Computed properties of Zr2AgZn6 (P6/mmm)

The starting structure is a calculated one from the Alexandria database (agm005611178).

Structure relaxed by r2SCAN in the program VASP. Relaxed separately: PBEsol (Quantum ESPRESSO) and the machine-learned potential SevenNet-0.

Computing times, on virtual CPUs of a shared Intel Xeon server
Method | k-points | One run
r2SCAN (VASP) | 5×5×12 | not given
r2SCAN (GPAW) | 5×5×12 | 18 min on 8 CPUs
PBEsol (Quantum ESPRESSO) | 5×5×12 | not given
SevenNet-0 | n/a | under 1 s on 1 CPU
One run is the wall time to compute the 9-atom cell from scratch, at fixed geometry with those k-points, plus any analysis of its bands, orbitals and charges, which differs between methods.

The density of states is a broadened average over interpolated bands, and can be 20% or more from the value at the Fermi level itself.

Property | r2SCAN | PBEsol | SevenNet-0
Formation energy (eV/atom) | −0.211 | −0.208 | −0.208
Volume per atom (Å³) | 16.52 | 15.95 | 16.96
Bulk modulus (GPa) | n/a | n/a | 91
Density of states at E_F (states/eV per atom) | 0.54 | 0.48 | n/a

It has no band gap in r2SCAN, and the states at the Fermi level are mainly Zr d and Zn p.

At 0 K, SevenNet-0 finds no imaginary vibration in a supercell of 36 atoms.

The crystal is hexagonal (P6/mmm). Its primitive cell in fractional coordinates:
a, b, c = 7.569, 7.569, 2.996 Å; α, β, γ = 90°, 90°, 120°
Zn 0.3298 0 0.5
Zn 0.6702 0 0.5
Zn 0.3298 0.3298 0.5
Zn 0.6702 0.6702 0.5
Zn 0 0.3298 0.5
Zn 0 0.6702 0.5
Zr 0.3333 0.6667 0
Zr 0.6667 0.3333 0
Ag 0 0 0